Relaxed structures: InGa3B4O12

Biaxial strain was applied to InGa3B4O12 in the (0001) plane. Positive strain is tensile. Indices refer to the conventional cell of the ordered crystal (R32). The atoms and the rest of the lattice relaxed, so that the only stress is the imposed one.

InGa3B4O12 (R32), -0.8% biaxial strain in the (0001) plane, relaxed in PBE (VASP):
{"group": "R32", "cell": {"a": 9.445, "c": 7.518}, "sites": [["B", "3a", 0, 0, 0], ["B", "9d", 0, 0.4499, 0], ["Ga", "9e", 0, 0.5506, 0.5], ["In", "3b", 0, 0, 0.5], ["O", "9d", 0, 0.5944, 0], ["O", "9d", 0, 0.8543, 0], ["O", "18f", 0.0263, 0.2095, 0.6773]]}

InGa3B4O12 (R32), -1.6% biaxial strain in the (0001) plane, relaxed in PBE (VASP):
{"group": "R32", "cell": {"a": 9.369, "c": 7.567}, "sites": [["B", "3a", 0, 0, 0], ["B", "9d", 0, 0.4489, 0], ["Ga", "9e", 0, 0.5514, 0.5], ["In", "3b", 0, 0, 0.5], ["O", "9d", 0, 0.5942, 0], ["O", "9d", 0, 0.8537, 0], ["O", "18f", 0.0278, 0.21, 0.6766]]}

InGa3B4O12 (R32), -2.4% biaxial strain in the (0001) plane, relaxed in PBE (VASP):
{"group": "R32", "cell": {"a": 9.293, "c": 7.618}, "sites": [["B", "3a", 0, 0, 0], ["B", "9d", 0, 0.4479, 0], ["Ga", "9e", 0, 0.5523, 0.5], ["In", "3b", 0, 0, 0.5], ["O", "9d", 0, 0.5939, 0], ["O", "9d", 0, 0.8531, 0], ["O", "18f", 0.0294, 0.2105, 0.676]]}

InGa3B4O12 (R32), -2.4% biaxial strain in the (0001) plane, other dimensions held, relaxed in PBE (VASP):
{"group": "R32", "cell": {"a": 9.293, "c": 7.47}, "sites": [["B", "3a", 0, 0, 0], ["B", "9d", 0, 0.4483, 0], ["Ga", "9e", 0, 0.5515, 0.5], ["In", "3b", 0, 0, 0.5], ["O", "9d", 0, 0.5939, 0], ["O", "9d", 0, 0.8534, 0], ["O", "18f", 0.0289, 0.2103, 0.676]]}
